Monoclinic CrRuB8 from first principles

CrRuB8 was derived from CrFeB8 (P2/m; itself made from CrB4 by substitution) by replacing Fe by Ru.

Structure relaxed by PBEsol in the program VASP. Relaxed separately: the machine-learned potential PET-OMat-S.

Computing times, on virtual CPUs of a shared server
Method | k-points | One run
PBEsol (VASP) | 8×12×7 | 2.9 min on 2 CPUs
r2SCAN+rVV10 (VASP) | 8×12×7 | 5.4 min on 6 CPUs
PET-OMat-S | n/a | under 1 s on 1 CPU
One run is the wall time to compute the 10-atom cell from scratch, at fixed geometry with those k-points, plus any analysis of its bands, orbitals and charges, which differs between methods.

The density of states is a broadened average over interpolated bands, and can be 20% or more from the value at the Fermi level itself. The properties listed below are for a state with no moment on Cr.

The crystal is monoclinic, P2/m (No. 10), with a = 4.725 Å, b = 2.960 Å, c = 5.478 Å, β = 90.3°. Its sites are B 2n (0.657, 1/2, 0.134), 2m (0.167, 0, 0.374), 2n (0.276, 1/2, 0.186), 2m (0.241, 0, 0.679); Cr 1h (1/2, 1/2, 1/2); Ru 1a (0, 0, 0).

At 0 K, PET-OMat-S finds no imaginary vibration in a supercell of 40 atoms.

Property | PBEsol | PET-OMat-S
Formation energy (eV/atom) | −0.195 | −0.159
Volume per atom (Å³) | 7.66 | 7.74
Bulk modulus (GPa) | n/a | 262
Density of states at E_F (states/eV per atom) | 0.28 | n/a

It has no band gap in PBEsol, and the states at the Fermi level are mainly Ru d, Cr d and B p.